Computed properties of LiLaTe2 (R-3m)

This crystal was derived from LiLuTe2 (R-3m) by replacing Lu by La.

Structure relaxed by r2SCAN in our DFT code. Also run on that structure: the hybrid HSE06 (our DFT code). Relaxed separately: PBEsol (our DFT code) and the machine-learned potential PET-MAD-S 1.6.

Computing times, on virtual CPUs of a shared AMD EPYC server
Method | k-points | One run
r2SCAN (our DFT code) | 11×11×11 | 70 s on 1 CPU
r2SCAN (VASP) | 11×11×11 | not given
PBEsol (our DFT code) | 11×11×11 | 37 s on 1 CPU
r2SCAN-L (VASP) | 11×11×11 | not given
rSCAN (VASP) | 11×11×11 | not given
B3PW91 (VASP) | 6×6×6 | not given
HSE06 (our DFT code) | 10×10×10 | 52 s on 12 CPUs
PET-MAD-S 1.6 | n/a | under 1 s on 1 CPU
One run is the wall time to compute the 4-atom cell from scratch, at fixed geometry with those k-points, plus any analysis of its bands, orbitals and charges, which differs between methods.

Spin-orbit coupling is left out of the properties listed below, though the crystal holds Te.

The crystal is trigonal (R-3m). Its primitive cell in extended XYZ format, in Å:
4
Lattice="2.2836 3.9553 0 -2.2836 3.9553 0 0 -2.6369 7.1113" pbc="T T T"
Li 0 0 0
Te 0 0 5.415
Te 0 5.274 1.696
La 0 2.637 3.556

Li has 6 Te at 3.14 Å; La has 6 Te at 3.23 Å.

At 0 K, PBEsol finds no imaginary vibration at the zone centre.

Property | Method and value
Band gap (eV) | r2SCAN gives 1.51, HSE06 gives 1.68, PBEsol gives 0.93
Formation energy (eV/atom) | r2SCAN gives −1.606, PBEsol gives −1.343, PET-MAD-S 1.6 gives −1.614
Volume per atom (Å³) | r2SCAN gives 32.12, PBEsol gives 30.29, PET-MAD-S 1.6 gives 31.57
Bulk modulus (GPa) | PBEsol gives 33, PET-MAD-S 1.6 gives 32
Harmonic-mean electron mass (m_e) | r2SCAN gives 0.450, HSE06 gives 0.391, PBEsol gives 0.386
Harmonic-mean hole mass (m_e) | r2SCAN gives 0.71, HSE06 gives 0.58, PBEsol gives 0.60
Shear modulus (GPa) | PBEsol gives 17, PET-MAD-S 1.6 gives 16

In r2SCAN the gap is indirect; the valence edge is mainly Te p; the conduction edge is mainly La d. The hybrid B3PW91 in the program VASP disagrees on the band gap, giving 2.10 eV.